AgCuNiIn (F-43m)

This crystal was modelled from AgCuNiSn (F-43m; itself made from Ni2CuSn by substitution) by replacing Sn by In.

The geometry is from PBE (GPAW, 600 eV cutoff) under symmetry constraints. Values from the machine-learned potential PET-OMat-S, r2SCAN (VASP) and LDA (VASP) follow a separate relaxation.

Computing times, on virtual CPUs of a shared server
Method | k-points | One run
PBE (GPAW) | 10×10×10 | 80 s on 2 CPUs
LDA (VASP) | 10×10×10 | not given
r2SCAN (VASP) | 10×10×10 | not given
PET-OMat-S | n/a | under 1 s on 1 CPU
One run is the wall time to compute the 4-atom cell from scratch, at fixed geometry with those k-points, plus any analysis of its bands, orbitals and charges, which differs between methods.

A machine-learned potential finds that this structure, once disturbed, distorts and gains at least 37 meV per atom. The density of states is a broadened average over interpolated bands, and can be 20% or more from the value at the Fermi level itself. The properties listed below are for a state with no moment on Ni. The Fermi velocity is from interpolated bands, which at times puts it 10 to 20% too low.

The crystal is cubic (F-43m). Its primitive cell in extended XYZ format, in Å:
4
Lattice="0 3.1383 3.1383 3.1383 0 3.1383 3.1383 3.1383 0" pbc="T T T"
Ni 4.707 4.707 4.707
Cu 0 0 0
Ag 1.569 1.569 1.569
In 3.138 3.138 3.138

Property | PBE | PET-OMat-S | r2SCAN | LDA
Formation energy (eV/atom) | 0.057 | 0.065 | n/a | 0.035
Volume per atom (Å³) | 15.45 | 15.35 | 14.96 | 14.18
Density of states at E_F (states/eV per atom) | 0.45 | n/a | 0.42 | 0.41
Highest phonon at Γ (cm⁻¹) | n/a | 179 | n/a | n/a
Mean Fermi velocity (10⁵ m/s) | 8.0 | n/a | 8.6 | 8.6

It has no band gap in PBE.

At 0 K, PBE in the program VASP finds no imaginary vibration at the zone centre, though local-orbital PBEsol in the program SIESTA finds almost no stiffness against one strain. In PBE it is unstable against its elements.